Relaxed structures: Ni3PdPt4Pb4

Biaxial strain was applied to Ni3PdPt4Pb4 in the (100) plane. Positive strain is tensile. Indices refer to the conventional cell of the ordered crystal (Fmm2). On the tetragonal axes of the simpler crystal in which Ni and Pd aren't told apart, (100) is of the type {100}. The atoms and the rest of the lattice relaxed, so that the only stress is the imposed one.

Ni3PdPt4Pb4 (I4mm), relaxed in PBEsol (VASP):
{"group": "I4mm", "cell": {"a": 5.584, "c": 13.335}, "sites": [["Ni", "2a", 0, 0, 0.1263], ["Ni", "4b", 0, 0.5, 0.3703], ["Pb", "2a", 0, 0, 0.3312], ["Pb", "2a", 0, 0, 0.8406], ["Pb", "4b", 0, 0.5, 0.1671], ["Pd", "2a", 0, 0, 0.6389], ["Pt", "8c", 0.2494, 0.2494, 0.9971]]}

Ni3PdPt4Pb4 (I4mm), -3% biaxial strain in the (100) plane, relaxed in r2SCAN (VASP):
{"group": "Fmm2", "cell": {"a": 7.754, "b": 8.353, "c": 12.937}, "sites": [["Ni", "4a", 0, 0, 0.1276], ["Ni", "8b", 0.25, 0.25, 0.3689], ["Pb", "4a", 0, 0, 0.3316], ["Pb", "4a", 0, 0, 0.8434], ["Pb", "8b", 0.25, 0.25, 0.1653], ["Pd", "4a", 0, 0, 0.6408], ["Pt", "8c", 0, 0.2482, 0.0003], ["Pt", "8d", 0.2487, 0, 0.4937]]}

Ni3PdPt4Pb4 (I4mm), -3% biaxial strain in the (100) plane, relaxed in PBEsol (VASP):
{"group": "Fmm2", "cell": {"a": 7.66, "b": 8.257, "c": 12.935}, "sites": [["Ni", "4a", 0, 0, 0.6277], ["Ni", "8b", 0.25, 0.25, 0.369], ["Pb", "4a", 0, 0, 0.3416], ["Pb", "4a", 0, 0, 0.8307], ["Pb", "8b", 0.25, 0.25, 0.1667], ["Pd", "4a", 0, 0, 0.1397], ["Pt", "8c", 0, 0.2481, 0.5009], ["Pt", "8d", 0.2489, 0, 0.9936]]}

Ni3PdPt4Pb4 (I4mm), -1.5% biaxial strain in the (100) plane, relaxed in r2SCAN (VASP):
{"group": "Fmm2", "cell": {"a": 7.874, "b": 8.179, "c": 13.137}, "sites": [["Ni", "4a", 0, 0, 0.627], ["Ni", "8b", 0.25, 0.25, 0.3695], ["Pb", "4a", 0, 0, 0.3433], ["Pb", "4a", 0, 0, 0.8322], ["Pb", "8b", 0.25, 0.25, 0.165], ["Pd", "4a", 0, 0, 0.1408], ["Pt", "8c", 0, 0.2488, 0.4988], ["Pt", "8d", 0.2494, 0, 0.995]]}

Ni3PdPt4Pb4 (I4mm), -1.5% biaxial strain in the (100) plane, relaxed in PBEsol (VASP):
{"group": "Fmm2", "cell": {"a": 7.779, "b": 8.083, "c": 13.135}, "sites": [["Ni", "4a", 0, 0, 0.1271], ["Ni", "8b", 0.25, 0.25, 0.3696], ["Pb", "4a", 0, 0, 0.3311], ["Pb", "4a", 0, 0, 0.8413], ["Pb", "8b", 0.25, 0.25, 0.1667], ["Pd", "4a", 0, 0, 0.6395], ["Pt", "8c", 0, 0.2487, 0.9993], ["Pt", "8d", 0.2496, 0, 0.4949]]}

Ni3PdPt4Pb4 (I4mm), +1.5% biaxial strain in the (100) plane, relaxed in r2SCAN (VASP):
{"group": "Fmm2", "cell": {"a": 7.803, "b": 8.114, "c": 13.537}, "sites": [["Ni", "4a", 0, 0, 0.8748], ["Ni", "8b", 0.25, 0.25, 0.1287], ["Pb", "4a", 0, 0, 0.1585], ["Pb", "4a", 0, 0, 0.668], ["Pb", "8b", 0.25, 0.25, 0.334], ["Pd", "4a", 0, 0, 0.3604], ["Pt", "8c", 0, 0.2485, 0.0007], ["Pt", "8d", 0.2496, 0, 0.5057]]}

Ni3PdPt4Pb4 (I4mm), +1.5% biaxial strain in the (100) plane, relaxed in PBEsol (VASP):
{"group": "Fmm2", "cell": {"a": 7.702, "b": 8.016, "c": 13.535}, "sites": [["Ni", "4a", 0, 0, 0.8747], ["Ni", "8b", 0.25, 0.25, 0.1287], ["Pb", "4a", 0, 0, 0.1607], ["Pb", "4a", 0, 0, 0.6693], ["Pb", "8b", 0.25, 0.25, 0.3321], ["Pd", "4a", 0, 0, 0.362], ["Pt", "8c", 0, 0.2484, 0.0002], ["Pt", "8d", 0.2497, 0, 0.5057]]}

Ni3PdPt4Pb4 (I4mm), +3% biaxial strain in the (100) plane, relaxed in r2SCAN (VASP):
{"group": "Fmm2", "cell": {"a": 7.618, "b": 8.234, "c": 13.737}, "sites": [["Ni", "4a", 0, 0, 0.8761], ["Ni", "8b", 0.25, 0.25, 0.1274], ["Pb", "4a", 0, 0, 0.1601], ["Pb", "4a", 0, 0, 0.6688], ["Pb", "8b", 0.25, 0.25, 0.3329], ["Pd", "4a", 0, 0, 0.3617], ["Pt", "8c", 0, 0.2476, 0.9981], ["Pt", "8d", 0.2489, 0, 0.5082]]}

Ni3PdPt4Pb4 (I4mm), +3% biaxial strain in the (100) plane, relaxed in PBEsol (VASP):
{"group": "Fmm2", "cell": {"a": 7.511, "b": 8.134, "c": 13.735}, "sites": [["Ni", "4a", 0, 0, 0.8759], ["Ni", "8b", 0.25, 0.25, 0.1275], ["Pb", "4a", 0, 0, 0.1623], ["Pb", "4a", 0, 0, 0.6703], ["Pb", "8b", 0.25, 0.25, 0.3308], ["Pd", "4a", 0, 0, 0.3633], ["Pt", "8c", 0, 0.2476, 0.9974], ["Pt", "8d", 0.2491, 0, 0.5084]]}

Ni3PdPt4Pb4 (I4mm), +3% biaxial strain in the (100) plane, other dimensions held, relaxed in r2SCAN (VASP):
{"group": "Fmm2", "cell": {"a": 7.994, "b": 8.234, "c": 13.737}, "sites": [["Ni", "4a", 0, 0, 0.8787], ["Ni", "8b", 0.25, 0.25, 0.1243], ["Pb", "4a", 0, 0, 0.1574], ["Pb", "4a", 0, 0, 0.6644], ["Pb", "8b", 0.25, 0.25, 0.3375], ["Pd", "4a", 0, 0, 0.3621], ["Pt", "8c", 0, 0.2485, 0.0015], ["Pt", "8d", 0.2496, 0, 0.0054]]}

Ni3PdPt4Pb4 (I4mm), +3% biaxial strain in the (100) plane, other dimensions held, relaxed in PBEsol (VASP):
{"group": "Fmm2", "cell": {"a": 7.897, "b": 8.134, "c": 13.735}, "sites": [["Ni", "4a", 0, 0, 0.8782], ["Ni", "8b", 0.25, 0.25, 0.1248], ["Pb", "4a", 0, 0, 0.1596], ["Pb", "4a", 0, 0, 0.6661], ["Pb", "8b", 0.25, 0.25, 0.335], ["Pd", "4a", 0, 0, 0.3639], ["Pt", "8c", 0, 0.2484, 0.0011], ["Pt", "8d", 0.2495, 0, 0.0052]]}
